Relaxed structures: TiSiO4

One point defect at a time was put into TiSiO4: Si vacancy; Ti vacancy; Si-on-Ti antisite. The perfect cell has 24 atoms. Its lattice was held, and the atoms relaxed.

A neutral Si-on-Ti antisite in TiSiO4 (F-43m), 24-atom cell, relaxed in PBEsol (VASP):
{"group": "P-43m", "cell": {"a": 7.908}, "sites": [["O", "4e", 0.1202, 0.1202, 0.8798], ["O", "12i", 0.1243, 0.3627, 0.6373], ["Si", "1a", 0, 0, 0], ["Si", "4e", 0.2406, 0.2406, 0.7594], ["Ti", "3c", 0, 0.5, 0.5]]}
